Relaxed structures: Fe4Al3

In Fe4Al3, every Al atom was replaced by Ga or Sn. Each began in the structure of Fe4Al3, and the atoms and the lattice relaxed within its symmetry.

Fe4Al3 (I4/mmm), spin-polarized, relaxed in r2SCAN+rVV10:
{"group": "I4/mmm", "cell": {"a": 3.02, "c": 19.378}, "sites": [["Al", "2a", 0, 0, 0], ["Al", "4e", 0, 0, 0.2938], ["Fe", "4e", 0, 0, 0.1364], ["Fe", "4e", 0, 0, 0.4276]]}

Fe4Ga3 (I4/mmm), spin-polarized, relaxed in PBEsol:
{"group": "I4/mmm", "cell": {"a": 3.043, "c": 18.679}, "sites": [["Fe", "4e", 0, 0, 0.1369], ["Fe", "4e", 0, 0, 0.4295], ["Ga", "2a", 0, 0, 0], ["Ga", "4e", 0, 0, 0.2936]]}

Fe4Ga3 (I4/mmm), spin-polarized, relaxed in r2SCAN+rVV10:
{"group": "I4/mmm", "cell": {"a": 3.083, "c": 18.795}, "sites": [["Fe", "4e", 0, 0, 0.137], ["Fe", "4e", 0, 0, 0.4273], ["Ga", "2a", 0, 0, 0], ["Ga", "4e", 0, 0, 0.2919]]}

Fe4Ga3 (I4/mmm), spin-polarized, relaxed in HSE06:
{"group": "I4/mmm", "cell": {"a": 3.111, "c": 19.768}, "sites": [["Fe", "4e", 0, 0, 0.1352], ["Fe", "4e", 0, 0, 0.4238], ["Ga", "2a", 0, 0, 0], ["Ga", "4e", 0, 0, 0.2918]]}

Fe4Sn3 (I4/mmm), spin-polarized, relaxed in PBEsol:
{"group": "I4/mmm", "cell": {"a": 3.095, "c": 23.73}, "sites": [["Fe", "4e", 0, 0, 0.1151], ["Fe", "4e", 0, 0, 0.4329], ["Sn", "2a", 0, 0, 0], ["Sn", "4e", 0, 0, 0.3124]]}

Fe4Sn3 (I4/mmm), spin-polarized, relaxed in r2SCAN+rVV10:
{"group": "I4/mmm", "cell": {"a": 3.143, "c": 24.368}, "sites": [["Fe", "4e", 0, 0, 0.114], ["Fe", "4e", 0, 0, 0.4333], ["Sn", "2a", 0, 0, 0], ["Sn", "4e", 0, 0, 0.3155]]}

Fe4Sn3 (I4/mmm), spin-polarized, relaxed in HSE06:
{"group": "I4/mmm", "cell": {"a": 3.171, "c": 25.153}, "sites": [["Fe", "4e", 0, 0, 0.1134], ["Fe", "4e", 0, 0, 0.4306], ["Sn", "2a", 0, 0, 0], ["Sn", "4e", 0, 0, 0.3123]]}

Fe4Ga3 (I4/mmm), held on the lattice of Fe4Al3, spin-polarized, relaxed in r2SCAN:
{"group": "I4/mmm", "cell": {"a": 3.029, "c": 19.416}, "sites": [["Fe", "4e", 0, 0, 0.1358], ["Fe", "4e", 0, 0, 0.4273], ["Ga", "2a", 0, 0, 0], ["Ga", "4e", 0, 0, 0.2933]]}

Fe4Ga3 (I4/mmm), held on the lattice of Fe4Al3, spin-polarized, relaxed in PBEsol:
{"group": "I4/mmm", "cell": {"a": 2.941, "c": 19.662}, "sites": [["Fe", "4e", 0, 0, 0.1348], ["Fe", "4e", 0, 0, 0.4295], ["Ga", "2a", 0, 0, 0], ["Ga", "4e", 0, 0, 0.2961]]}

Fe4Ga3 (I4/mmm), held on the lattice of Fe4Al3, spin-polarized, relaxed in r2SCAN+rVV10:
{"group": "I4/mmm", "cell": {"a": 3.02, "c": 19.37}, "sites": [["Fe", "4e", 0, 0, 0.1359], ["Fe", "4e", 0, 0, 0.4274], ["Ga", "2a", 0, 0, 0], ["Ga", "4e", 0, 0, 0.2933]]}

Fe4Ga3 (I4/mmm), held on the lattice of Fe4Al3, spin-polarized, relaxed in HSE06:
{"group": "I4/mmm", "cell": {"a": 3.088, "c": 19.584}, "sites": [["Fe", "4e", 0, 0, 0.1355], ["Fe", "4e", 0, 0, 0.4242], ["Ga", "2a", 0, 0, 0], ["Ga", "4e", 0, 0, 0.2917]]}
